Relaxed structures: InGaN2

Biaxial strain was applied to InGaN2 in the (10-10) plane. Positive strain is tensile. Indices refer to the conventional cell of the ordered crystal (P3m1). The atoms and the rest of the lattice relaxed, so that the only stress is the imposed one.

InGaN2 (P3m1), +0.5% biaxial strain in the (10-10) plane, relaxed in PBE (VASP):
{"group": "Cm", "cell": {"a": 5.864, "b": 3.415, "c": 5.59, "beta": 90.01}, "sites": [["Ga", "2a", "1/6", 0.5, 0.997], ["In", "2a", 0.0004, 0, 0.4998], ["N", "2a", 0.0006, 0, 0.1053], ["N", "2a", 0.1657, 0.5, 0.6479]]}

InGaN2 (P3m1), +1% biaxial strain in the (10-10) plane, relaxed in PBE (VASP):
{"group": "Cm", "cell": {"a": 5.843, "b": 3.432, "c": 5.617, "beta": 90.02}, "sites": [["Ga", "2a", 0.3333, 0, 0.0034], ["In", "2a", 0.4991, 0.5, 0.5005], ["N", "2a", 0.3353, 0, 0.3518], ["N", "2a", 0.4989, 0.5, 0.8944]]}

InGaN2 (P3m1), +1.5% biaxial strain in the (10-10) plane, relaxed in PBE (VASP):
{"group": "Cm", "cell": {"a": 5.823, "b": 3.449, "c": 5.645, "beta": 90.04}, "sites": [["Ga", "2a", 0.3333, 0, 0.0037], ["In", "2a", 0.4987, 0.5, 0.5007], ["N", "2a", 0.3363, 0, 0.3515], ["N", "2a", 0.4983, 0.5, 0.8941]]}

InGaN2 (P3m1), +1.5% biaxial strain in the (10-10) plane, other dimensions held, relaxed in PBE (VASP):
{"group": "Cm", "cell": {"a": 5.886, "b": 3.449, "c": 5.645, "beta": 90.0}, "sites": [["Ga", "2a", 0.3333, 0, 0.0036], ["In", "2a", 0.4992, 0.5, 0.4999], ["N", "2a", 0.335, 0, 0.3522], ["N", "2a", 0.4991, 0.5, 0.8943]]}
